Crystal record: WMnAl (I4mm)

WMnAl was derived from CrMnAl (I4mm) by replacing Cr by W.

Structure relaxed by r2SCAN in our DFT code. Also run on that structure: RPA@r2SCAN (VASP). Relaxed separately: the hybrid HSE06 (our DFT code) and PBEsol (our DFT code).

Computing times, on virtual CPUs of a shared AMD EPYC server
Method | k-points | One run
r2SCAN (our DFT code) | 13×13×13 | 52 s on 1 CPU
r2SCAN (VASP) | 13×13×13 | not given
PBEsol (our DFT code) | 13×13×13 | 32 s on 1 CPU
LAK (VASP) | 13×13×13 | not given
TM (VASP) | 13×13×13 | not given
HSE06 (our DFT code) | 11×11×11 | 56 s on 4 CPUs
HISS (our DFT code) | 11×11×11 | 53 s on 4 CPUs
RPA@r2SCAN (VASP) | n/a | not given
One run is the wall time to compute the 3-atom cell from scratch, at fixed geometry with those k-points, plus any analysis of its bands, orbitals and charges, which differs between methods. The RPA's time for a cell covers about twenty starts of its program, on the primitive cell and several k-meshes, which count as one run.

The properties listed below are for a state with no moment on Mn. The formation energy's elemental references include antiferromagnetic fcc Mn. The RPA's numerical error is about 5 meV per atom in a crystal with a clear gap and 15 in one without, or at times three times that, so it doesn't resolve smaller differences. Its formation energies count from magnetic elements whose own energies can be 0.1 to 0.2 eV per atom off. HSE06 tends to make a metal's bands too wide and its moments too large, so a GGA is often nearer to measurement. The density of states is a broadened average over interpolated bands, and can be 20% or more from the value at the Fermi level itself.

{"space_group": "I4mm (No. 107)", "abc_angstrom": [2.964, 2.964, 9.163], "angles": [90, 90, 90], "sites": [["Al", "2a", 0, 0, 0.3087], ["W", "2a", 0, 0, 0.0001], ["Mn", "2a", 0, 0, 0.6466]]}

At 0 K, r2SCAN finds no imaginary vibration at the zone centre.

Property | r2SCAN | HSE06 | PBEsol | RPA@r2SCAN
Formation energy (eV/atom) | −0.022 | 0.430 | −0.155 | −0.113
Volume per atom (Å³) | 13.42 | 13.34 | 13.29 | n/a
Bulk modulus (GPa) | n/a | 226 | 222 | n/a
Density of states at E_F (states/eV per atom) | 0.42 | 0.33 | 0.42 | n/a
Shear modulus (GPa) | n/a | 128 | 123 | n/a
Debye temperature from elasticity (K) | n/a | 475 | 466 | n/a
Highest phonon at Γ (cm⁻¹) | 363 | 366 | 357 | n/a

It has no band gap in r2SCAN, and the states at the Fermi level are mainly Mn d and W d. It has none in HSE06 or HISS either. The machine-learned potential MACE-MPA-0 disagrees on the shear modulus, giving 72 GPa.